Relaxed structures: Zr4PtGa

In Zr4PtGa, every Pt atom was replaced by Rh, Ag or Ir. Each began in the structure of Zr4PtGa, and the atoms and the lattice relaxed within its symmetry.

Zr4PtGa (I422), relaxed in LDA (Quantum ESPRESSO):
{"group": "I422", "cell": {"a": 6.599, "c": 5.275}, "sites": [["Ga", "2b", 0, 0, 0.5], ["Pt", "2a", 0, 0, 0], ["Zr", "8j", 0.1562, 0.3438, 0.75]]}

Zr4PtGa (I422), relaxed in r2SCAN+SOC (our DFT code):
{"group": "I422", "cell": {"a": 6.706, "c": 5.403}, "sites": [["Ga", "2b", 0, 0, 0.5], ["Pt", "2a", 0, 0, 0], ["Zr", "8j", 0.1572, 0.3428, 0.75]]}

Zr4PtGa (I422), relaxed in MS-PBEl (VASP):
{"group": "I422", "cell": {"a": 6.716, "c": 5.368}, "sites": [["Ga", "2b", 0, 0, 0.5], ["Pt", "2a", 0, 0, 0], ["Zr", "8j", 0.1573, 0.3427, 0.75]]}

Zr4PtGa (I422), relaxed in HSE12s (our DFT code):
{"group": "I422", "cell": {"a": 6.701, "c": 5.414}, "sites": [["Ga", "2b", 0, 0, 0.5], ["Pt", "2a", 0, 0, 0], ["Zr", "8j", 0.1571, 0.3429, 0.75]]}

Zr4PtGa (I422), relaxed in vdW-DF-C09 (SIESTA):
{"group": "I422", "cell": {"a": 6.646, "c": 5.367}, "sites": [["Ga", "2b", 0, 0, 0.5], ["Pt", "2a", 0, 0, 0], ["Zr", "8j", 0.1561, 0.3439, 0.75]]}

Zr4RhGa (I422), relaxed in r2SCAN+SOC (our DFT code):
{"group": "I422", "cell": {"a": 6.681, "c": 5.352}, "sites": [["Ga", "2b", 0, 0, 0.5], ["Rh", "2a", 0, 0, 0], ["Zr", "8j", 0.1589, 0.3411, 0.75]]}

Zr4RhGa (I422), relaxed in MS-PBEl (VASP):
{"group": "I422", "cell": {"a": 6.689, "c": 5.338}, "sites": [["Ga", "2b", 0, 0, 0.5], ["Rh", "2a", 0, 0, 0], ["Zr", "8j", 0.1593, 0.3407, 0.75]]}

Zr4RhGa (I422), relaxed in HSE06 (our DFT code):
{"group": "I422", "cell": {"a": 6.678, "c": 5.332}, "sites": [["Ga", "2b", 0, 0, 0.5], ["Rh", "2a", 0, 0, 0], ["Zr", "8j", 0.1587, 0.3413, 0.75]]}

Zr4RhGa (I422), relaxed in HSE12s (our DFT code):
{"group": "I422", "cell": {"a": 6.681, "c": 5.336}, "sites": [["Ga", "2b", 0, 0, 0.5], ["Rh", "2a", 0, 0, 0], ["Zr", "8j", 0.1589, 0.3411, 0.75]]}

Zr4RhGa (I422), relaxed in vdW-DF-C09 (SIESTA):
{"group": "I422", "cell": {"a": 6.627, "c": 5.305}, "sites": [["Ga", "2b", 0, 0, 0.5], ["Rh", "2a", 0, 0, 0], ["Zr", "8j", 0.158, 0.342, 0.75]]}

Zr4AgGa (I422), relaxed in PBEsol (our DFT code):
{"group": "I422", "cell": {"a": 6.862, "c": 5.122}, "sites": [["Ag", "2a", 0, 0, 0], ["Ga", "2b", 0, 0, 0.5], ["Zr", "8j", 0.152, 0.348, 0.75]]}

Zr4AgGa (I422), relaxed in r2SCAN+SOC (our DFT code):
{"group": "I422", "cell": {"a": 6.931, "c": 5.188}, "sites": [["Ag", "2a", 0, 0, 0], ["Ga", "2b", 0, 0, 0.5], ["Zr", "8j", 0.1518, 0.3482, 0.75]]}

Zr4AgGa (I422), relaxed in MS-PBEl (VASP):
{"group": "I422", "cell": {"a": 6.938, "c": 5.169}, "sites": [["Ag", "2a", 0, 0, 0], ["Ga", "2b", 0, 0, 0.5], ["Zr", "8j", 0.1521, 0.3479, 0.75]]}

Zr4AgGa (I422), relaxed in HSE06 (our DFT code):
{"group": "I422", "cell": {"a": 7.005, "c": 5.09}, "sites": [["Ag", "2a", 0, 0, 0], ["Ga", "2b", 0, 0, 0.5], ["Zr", "8j", 0.1503, 0.3497, 0.75]]}

Zr4AgGa (I422), relaxed in HSE12s (our DFT code):
{"group": "I422", "cell": {"a": 6.983, "c": 5.143}, "sites": [["Ag", "2a", 0, 0, 0], ["Ga", "2b", 0, 0, 0.5], ["Zr", "8j", 0.1504, 0.3496, 0.75]]}

Zr4AgGa (I422), relaxed in vdW-DF-C09 (SIESTA):
{"group": "I422", "cell": {"a": 6.855, "c": 5.16}, "sites": [["Ag", "2a", 0, 0, 0], ["Ga", "2b", 0, 0, 0.5], ["Zr", "8j", 0.1517, 0.3483, 0.75]]}

Zr4IrGa (I422), relaxed in LDA (Quantum ESPRESSO):
{"group": "I422", "cell": {"a": 6.565, "c": 5.273}, "sites": [["Ga", "2b", 0, 0, 0.5], ["Ir", "2a", 0, 0, 0], ["Zr", "8j", 0.1588, 0.3412, 0.75]]}

Zr4IrGa (I422), relaxed in MS-PBEl (VASP):
{"group": "I422", "cell": {"a": 6.667, "c": 5.392}, "sites": [["Ga", "2b", 0, 0, 0.5], ["Ir", "2a", 0, 0, 0], ["Zr", "8j", 0.1606, 0.3394, 0.75]]}

Zr4IrGa (I422), relaxed in HSE06 (our DFT code):
{"group": "I422", "cell": {"a": 6.655, "c": 5.404}, "sites": [["Ga", "2b", 0, 0, 0.5], ["Ir", "2a", 0, 0, 0], ["Zr", "8j", 0.1602, 0.3398, 0.75]]}

Zr4IrGa (I422), relaxed in HSE12s (our DFT code):
{"group": "I422", "cell": {"a": 6.66, "c": 5.405}, "sites": [["Ga", "2b", 0, 0, 0.5], ["Ir", "2a", 0, 0, 0], ["Zr", "8j", 0.1606, 0.3394, 0.75]]}

Zr4IrGa (I422), relaxed in vdW-DF-C09 (SIESTA):
{"group": "I422", "cell": {"a": 6.61, "c": 5.365}, "sites": [["Ga", "2b", 0, 0, 0.5], ["Ir", "2a", 0, 0, 0], ["Zr", "8j", 0.1589, 0.3411, 0.75]]}
